Crystal record: Mg5CdZn2O8 (P4/mmm)

The starting structure is that of Mg3ZnO4 (P4/mmm), with 1/6 of the Mg replaced by Cd in one ordered arrangement.

We optimised the atoms and lattice with plane-wave HSE06 in VASP, keeping the symmetry. We then ran G0W0@r2SCAN (VASP) on the result. For comparison we relaxed it with r2SCAN (VASP).

Computing times, on virtual CPUs of a shared Intel Xeon server
Method | k-points | One run
HSE06 (VASP) | 5×5×1 | not given
r2SCAN (VASP) | 9×9×2 | not given
r2SCAN+D3(BJ) (GPAW) | 9×9×2 | 26 min on 6 CPUs
LMBJ (VASP) | 9×9×2 | not given
DD-r2SCANH (VASP) | 5×5×1 | not given
G0W0@r2SCAN (VASP) | 4×4×1 | not given
evGW@r2SCAN (VASP) | 4×4×1 | not given
G0W0+BSE (VASP) | 10×10×2 | not given
One run is the wall time to compute the 16-atom cell from scratch, at fixed geometry with those k-points, plus any analysis of its bands, orbitals and charges, which differs between methods. One run of DD-r2SCANH (VASP) leaves out the run for its permittivity. Semilocal runs correct the energies, forces and stresses of HSE06 (VASP) for a coarse k-mesh, and a single run's time leaves them out. The time of a method with +BSE in its name includes its semilocal bands and screening, but not the run whose gap it borrows.

The G0W0@r2SCAN gap is rough, as its basis and k-mesh aren't fully converged. The HSE06 k-mesh is coarse, which can put its gap about 0.05 eV off.

{"space_group": "P4/mmm (No. 123)", "abc_angstrom": [3.06, 3.06, 17.206], "angles": [90, 90, 90], "sites": [["O", "2g", 0, 0, 0.1194], ["O", "2h", 0.5, 0.5, 0.2412], ["O", "1c", 0.5, 0.5, 0], ["O", "2g", 0, 0, 0.3621], ["O", "1d", 0.5, 0.5, 0.5], ["Mg", "2h", 0.5, 0.5, 0.1209], ["Mg", "1a", 0, 0, 0], ["Mg", "2h", 0.5, 0.5, 0.3622], ["Zn", "2g", 0, 0, 0.2408], ["Cd", "1b", 0, 0, 0.5]]}

Property | HSE06 | G0W0@r2SCAN | r2SCAN
Band gap (eV) | 2.44 | 2.64 | 1.55
Formation energy (eV/atom) | −2.215 | n/a | −2.389
Volume per atom (Å³) | 10.07 | n/a | 10.05
Harmonic-mean electron mass (m_e) | n/a | n/a | 0.341

In HSE06 the gap is indirect. evGW@r2SCAN tends to overestimate gaps. The self-consistent evGW@r2SCAN in the program VASP gives a band gap of 3.11 eV. The hybrid DD-r2SCANH in the program VASP disagrees on the band gap, giving 3.55 eV. LMBJ in the program VASP disagrees on the harmonic-mean electron mass, giving 0.456 m_e. Excitons were added by the Bethe-Salpeter equation (G0W0+BSE, in VASP), on r2SCAN bands moved rigidly to the gap of G0W0@r2SCAN. The equation's k-mesh and limited bands can put its refractive index 5% off, or 10% near the absorption edge. Too narrow a borrowed gap puts the excitons too low by as much, and an index too high. In G0W0+BSE, the mean refractive index at 589 nm is 1.95.

At 0 K, PBEsol in the program VASP finds it unstable, with imaginary vibration at the zone centre (down to 141i cm⁻¹).